Relaxed structures: SrCuTeF

In SrCuTeF, every Cu atom was replaced by Li or Au. Each began in the structure of SrCuTeF, and the atoms and the lattice relaxed within its symmetry.

SrCuTeF (P4/nmm), relaxed in PBEsol (Quantum ESPRESSO):
{"group": "P4/nmm", "origin": 2, "cell": {"a": 4.202, "c": 9.053}, "sites": [["Cu", "2a", 0.25, 0.75, 0], ["F", "2b", 0.25, 0.75, 0.5], ["Sr", "2c", 0.25, 0.25, 0.6474], ["Te", "2c", 0.25, 0.25, 0.1761]]}

SrCuTeF (P4/nmm), relaxed in PBEsol+D3 (GPAW):
{"group": "P4/nmm", "origin": 2, "cell": {"a": 4.162, "c": 9.03}, "sites": [["Cu", "2a", 0.25, 0.75, 0], ["F", "2b", 0.25, 0.75, 0.5], ["Sr", "2c", 0.25, 0.25, 0.6486], ["Te", "2c", 0.25, 0.25, 0.1761]]}

SrCuTeF (P4/nmm), relaxed in mBEEF (VASP):
{"group": "P4/nmm", "origin": 2, "cell": {"a": 4.25, "c": 9.299}, "sites": [["Cu", "2a", 0.25, 0.75, 0], ["F", "2b", 0.25, 0.75, 0.5], ["Sr", "2c", 0.25, 0.25, 0.6483], ["Te", "2c", 0.25, 0.25, 0.1682]]}

SrCuTeF (P4/nmm), relaxed in HSE06 (VASP):
{"group": "P4/nmm", "origin": 2, "cell": {"a": 4.252, "c": 9.28}, "sites": [["Cu", "2a", 0.25, 0.75, 0], ["F", "2b", 0.25, 0.75, 0.5], ["Sr", "2c", 0.25, 0.25, 0.6455], ["Te", "2c", 0.25, 0.25, 0.1744]]}

SrLiTeF (P4/nmm), relaxed in PBEsol+D3 (GPAW):
{"group": "P4/nmm", "origin": 2, "cell": {"a": 4.251, "c": 9.295}, "sites": [["F", "2b", 0.25, 0.75, 0.5], ["Li", "2a", 0.25, 0.75, 0], ["Sr", "2c", 0.25, 0.25, 0.6392], ["Te", "2c", 0.25, 0.25, 0.1835]]}

SrLiTeF (P4/nmm), relaxed in r2SCAN (VASP):
{"group": "P4/nmm", "origin": 2, "cell": {"a": 4.322, "c": 9.479}, "sites": [["F", "2b", 0.25, 0.75, 0.5], ["Li", "2a", 0.25, 0.75, 0], ["Sr", "2c", 0.25, 0.25, 0.6369], ["Te", "2c", 0.25, 0.25, 0.1818]]}

SrLiTeF (P4/nmm), relaxed in mBEEF (VASP):
{"group": "P4/nmm", "origin": 2, "cell": {"a": 4.324, "c": 9.576}, "sites": [["F", "2b", 0.25, 0.75, 0.5], ["Li", "2a", 0.25, 0.75, 0], ["Sr", "2c", 0.25, 0.25, 0.6395], ["Te", "2c", 0.25, 0.25, 0.1765]]}

SrAuTeF (P4/nmm), unstable to distortion according to a learned potential, relaxed in PBEsol+D3 (GPAW):
{"group": "P4/nmm", "origin": 2, "cell": {"a": 4.293, "c": 9.108}, "sites": [["Au", "2a", 0.25, 0.75, 0], ["F", "2b", 0.25, 0.75, 0.5], ["Sr", "2c", 0.25, 0.25, 0.6426], ["Te", "2c", 0.25, 0.25, 0.2029]]}

SrAuTeF (P4/nmm), unstable to distortion according to a learned potential, relaxed in r2SCAN (VASP):
{"group": "P4/nmm", "origin": 2, "cell": {"a": 4.336, "c": 9.514}, "sites": [["Au", "2a", 0.25, 0.75, 0], ["F", "2b", 0.25, 0.75, 0.5], ["Sr", "2c", 0.25, 0.25, 0.6388], ["Te", "2c", 0.25, 0.25, 0.1997]]}

SrAuTeF (P4/nmm), unstable to distortion according to a learned potential, relaxed in mBEEF (VASP):
{"group": "P4/nmm", "origin": 2, "cell": {"a": 4.371, "c": 9.387}, "sites": [["Au", "2a", 0.25, 0.75, 0], ["F", "2b", 0.25, 0.75, 0.5], ["Sr", "2c", 0.25, 0.25, 0.6429], ["Te", "2c", 0.25, 0.25, 0.1899]]}

SrAuTeF (P4/nmm), unstable to distortion according to a learned potential, relaxed in CAM-B3LYP (VASP):
{"group": "P4/nmm", "origin": 2, "cell": {"a": 4.345, "c": 9.695}, "sites": [["Au", "2a", 0.25, 0.75, 0], ["F", "2b", 0.25, 0.75, 0.5], ["Sr", "2c", 0.25, 0.25, 0.6365], ["Te", "2c", 0.25, 0.25, 0.1986]]}

SrAuTeF (P4/nmm), unstable to distortion according to a learned potential, relaxed in HSE06 (VASP):
{"group": "P4/nmm", "origin": 2, "cell": {"a": 4.342, "c": 9.546}, "sites": [["Au", "2a", 0.25, 0.75, 0], ["F", "2b", 0.25, 0.75, 0.5], ["Sr", "2c", 0.25, 0.25, 0.6391], ["Te", "2c", 0.25, 0.25, 0.1969]]}
